Relaxed structures: AgAl

In AgAl, a fraction x of the Al atoms was replaced by In. Every composition used one cell of 8 atoms with 4 of these sites, and the atoms and the lattice relaxed.

Ag2AlIn (Pmm2), relaxed in PBE (VASP):
{"group": "Pmm2", "cell": {"a": 3.038, "b": 4.493, "c": 5.656}, "sites": [["Ag", "1b", 0, 0.5, 0.1961], ["Ag", "1d", 0.5, 0.5, 0.643], ["Al", "1a", 0, 0, 0.5019], ["In", "1c", 0.5, 0, 0.9923]]}

AgIn (P-6m2), relaxed in PBE (VASP):
{"group": "P-6m2", "cell": {"a": 3.26, "c": 4.655}, "sites": [["Ag", "1f", "2/3", "1/3", 0.5], ["In", "1a", 0, 0, 0]]}
